Computed properties of Y2NbTe2S (P-3m1)

This crystal was built from Bi2SbTe2S (P-3m1; itself made from BiTe by substitution) by replacing Bi by Y, then replacing Sb by Nb.

The geometry is from r2SCAN (VASP, 450 eV cutoff) under symmetry constraints. Single-point runs followed with revPBE (GPAW) and all-electron LDA (FLEUR). Values from PBE (VASP) follow a separate relaxation.

Computing times, on virtual CPUs of a shared server
Method | k-points | One run
r2SCAN (VASP) | 12×12×3 | not given
r2SCAN (GPAW) | 12×12×3 | 2.3 min on 8 CPUs
PBE (VASP) | 12×12×3 | not given
revPBE (GPAW) | 12×12×3 | 2.2 min on 2 CPUs
LDA (FLEUR) | 12×12×3 | not given
SCAN (GPAW) | 12×12×3 | 4.3 min on 4 CPUs
One run is the wall time to compute the 6-atom cell from scratch, at fixed geometry with those k-points, plus any analysis of its bands, orbitals and charges, which differs between methods.

A machine-learned potential finds that this structure, once disturbed, distorts and gains at least 119 meV per atom. The density of states is a broadened average over interpolated bands, and can be 20% or more from the value at the Fermi level itself. The formation energy's elemental references include the S8 molecule.

data_Y2NbTe2S
_symmetry_space_group_name_H-M 'P-3m1'
_symmetry_Int_Tables_number 164
_cell_length_a 3.952
_cell_length_b 3.952
_cell_length_c 10.753
_cell_angle_alpha 90
_cell_angle_beta 90
_cell_angle_gamma 120
loop_
_atom_site_label
_atom_site_fract_x
_atom_site_fract_y
_atom_site_fract_z
S1 0 0 0
Nb1 0 0 0.5
Te1 0.3333 0.6667 0.337
Y1 0.6667 0.3333 0.1369

Method | Formation energy (eV/atom) | Volume per atom (Å³) | Density of states at E_F (states/eV per atom)
r2SCAN | −1.156 | 24.23 | 0.72
PBE | −0.987 | 24.20 | 0.77
revPBE | n/a | n/a | 0.78
LDA | n/a | n/a | 0.79

It has no band gap in r2SCAN, and the states at the Fermi level are mainly Nb d and Y d. The machine-learned potential SevenNet-0 has no result, as it relaxes the crystal to another structure.